Crystal record: Cs3KAuCl3 (P4/mmm)

This crystal was derived from K4AuCl3 (Pm-3m) by replacing 75% of the K by Cs in an ordered pattern.

How was it computed?
The geometry is from HSE06 (our DFT code, 420 eV cutoff) under symmetry constraints. Values from r2SCAN (our DFT code) and the machine-learned potential MACE-MPA-0 follow a separate relaxation.

Computing times, on virtual CPUs of a shared AMD EPYC server
Method | k-points | One run
HSE06 (our DFT code) | 4×4×4 | 61 s on 2 CPUs
r2SCAN (our DFT code) | 4×4×4 | 39 s on 1 CPU
MACE-MPA-0 | n/a | under 1 s on 1 CPU
One run is the wall time to compute the 8-atom cell from scratch, at fixed geometry with those k-points, plus any analysis of its bands, orbitals and charges, which differs between methods.

Where are the atoms?
{"space_group": "P4/mmm (No. 123)", "abc_angstrom": [7.018, 7.018, 6.989], "angles": [90, 90, 90], "sites": [["Cl", "2f", 0, 0.5, 0], ["Cl", "1b", 0, 0, 0.5], ["Cs", "1a", 0, 0, 0], ["Cs", "2e", 0, 0.5, 0.5], ["K", "1c", 0.5, 0.5, 0], ["Au", "1d", 0.5, 0.5, 0.5]]}

What does the calculation predict?
Property | Method and value
Band gap (eV) | HSE06 gives 3.59, r2SCAN gives 3.38
Formation energy (eV/atom) | HSE06 gives −1.597, r2SCAN gives −1.726, MACE-MPA-0 gives −1.610
Volume per atom (Å³) | HSE06 gives 43.03, r2SCAN gives 41.86, MACE-MPA-0 gives 42.40
Bulk modulus (GPa) | MACE-MPA-0 gives 13
Harmonic-mean electron mass (m_e) | r2SCAN gives 0.875

In HSE06 the gap is indirect. LDA in our DFT code disagrees on the volume per atom, giving 36.94 Å³.

What is known of its stability?
At 0 K, HSE06 finds it unstable, with imaginary vibration at the zone centre (down to 37i cm⁻¹), though BEEF-vdW in the program VASP finds no imaginary vibration at the zone centre. Its HSE06 energy of mixing from K4AuCl3 and Cs4AuCl3 in the Pm-3m structure is +19 meV/atom.